Relaxed structures: CsK2Br3

Hydrostatic pressure was applied to CsK2Br3. The atoms and the lattice relaxed at each pressure.

CsK2Br3 (Immm), relaxed in LAK (VASP):
{"group": "Immm", "cell": {"a": 4.772, "b": 6.905, "c": 14.506}, "sites": [["Br", "2d", 0, 0.5, 0], ["Br", "4j", 0, 0.5, 0.3162], ["Cs", "2a", 0, 0, 0], ["K", "4i", 0, 0, 0.3357]]}

CsK2Br3 (Immm), relaxed in rev-vdW-DF2 (CP2K):
{"group": "Immm", "cell": {"a": 4.815, "b": 6.95, "c": 14.591}, "sites": [["Br", "2d", 0, 0.5, 0], ["Br", "4j", 0, 0.5, 0.3169], ["Cs", "2a", 0, 0, 0], ["K", "4i", 0, 0, 0.335]]}

CsK2Br3 (Immm), at 2 GPa, relaxed in r2SCAN (our DFT code):
{"group": "Immm", "cell": {"a": 4.609, "b": 6.688, "c": 14.167}, "sites": [["Br", "2d", 0, 0.5, 0], ["Br", "4j", 0, 0.5, 0.3162], ["Cs", "2a", 0, 0, 0], ["K", "4i", 0, 0, 0.3369]]}

CsK2Br3 (Immm), at 2 GPa, relaxed in PBEsol (our DFT code):
{"group": "Immm", "cell": {"a": 4.569, "b": 6.607, "c": 13.96}, "sites": [["Br", "2d", 0, 0.5, 0], ["Br", "4j", 0, 0.5, 0.3172], ["Cs", "2a", 0, 0, 0], ["K", "4i", 0, 0, 0.3367]]}

CsK2Br3 (Immm), at 2 GPa, relaxed in LAK (VASP):
{"group": "Immm", "cell": {"a": 4.605, "b": 6.688, "c": 14.144}, "sites": [["Br", "2d", 0, 0.5, 0], ["Br", "4j", 0, 0.5, 0.3152], ["Cs", "2a", 0, 0, 0], ["K", "4i", 0, 0, 0.3375]]}

CsK2Br3 (Immm), at 2 GPa, relaxed in rev-vdW-DF2 (CP2K):
{"group": "Immm", "cell": {"a": 4.623, "b": 6.696, "c": 14.135}, "sites": [["Br", "2d", 0, 0.5, 0], ["Br", "4j", 0, 0.5, 0.3153], ["Cs", "2a", 0, 0, 0], ["K", "4i", 0, 0, 0.3372]]}

CsK2Br3 (Immm), at 4 GPa, relaxed in r2SCAN (our DFT code):
{"group": "Immm", "cell": {"a": 4.447, "b": 6.524, "c": 13.988}, "sites": [["Br", "2d", 0, 0.5, 0], ["Br", "4j", 0, 0.5, 0.3156], ["Cs", "2a", 0, 0, 0], ["K", "4i", 0, 0, 0.3381]]}

CsK2Br3 (Immm), at 4 GPa, relaxed in PBEsol (our DFT code):
{"group": "Immm", "cell": {"a": 4.412, "b": 6.447, "c": 13.774}, "sites": [["Br", "2d", 0, 0.5, 0], ["Br", "4j", 0, 0.5, 0.3163], ["Cs", "2a", 0, 0, 0], ["K", "4i", 0, 0, 0.3379]]}

CsK2Br3 (Immm), at 4 GPa, relaxed in LAK (VASP):
{"group": "Immm", "cell": {"a": 4.461, "b": 6.54, "c": 13.986}, "sites": [["Br", "2d", 0, 0.5, 0], ["Br", "4j", 0, 0.5, 0.3146], ["Cs", "2a", 0, 0, 0], ["K", "4i", 0, 0, 0.3385]]}

CsK2Br3 (Immm), at 4 GPa, relaxed in rev-vdW-DF2 (CP2K):
{"group": "Immm", "cell": {"a": 4.452, "b": 6.529, "c": 13.965}, "sites": [["Br", "2d", 0, 0.5, 0], ["Br", "4j", 0, 0.5, 0.3146], ["Cs", "2a", 0, 0, 0], ["K", "4i", 0, 0, 0.3384]]}

CsK2Br3 (Immm), at 6 GPa, relaxed in r2SCAN (our DFT code):
{"group": "Immm", "cell": {"a": 4.244, "b": 6.401, "c": 14.091}, "sites": [["Br", "2d", 0, 0.5, 0], ["Br", "4j", 0, 0.5, 0.3157], ["Cs", "2a", 0, 0, 0], ["K", "4i", 0, 0, 0.3387]]}

CsK2Br3 (Immm), at 6 GPa, relaxed in PBEsol (our DFT code):
{"group": "Immm", "cell": {"a": 4.191, "b": 6.326, "c": 13.935}, "sites": [["Br", "2d", 0, 0.5, 0], ["Br", "4j", 0, 0.5, 0.3165], ["Cs", "2a", 0, 0, 0], ["K", "4i", 0, 0, 0.3385]]}

CsK2Br3 (Immm), at 6 GPa, relaxed in LAK (VASP):
{"group": "Immm", "cell": {"a": 4.295, "b": 6.427, "c": 14.026}, "sites": [["Br", "2d", 0, 0.5, 0], ["Br", "4j", 0, 0.5, 0.3145], ["Cs", "2a", 0, 0, 0], ["K", "4i", 0, 0, 0.3392]]}

CsK2Br3 (Immm), at 6 GPa, relaxed in rev-vdW-DF2 (CP2K):
{"group": "Immm", "cell": {"a": 4.184, "b": 6.4, "c": 14.24}, "sites": [["Br", "2d", 0, 0.5, 0], ["Br", "4j", 0, 0.5, 0.3152], ["Cs", "2a", 0, 0, 0], ["K", "4i", 0, 0, 0.3388]]}
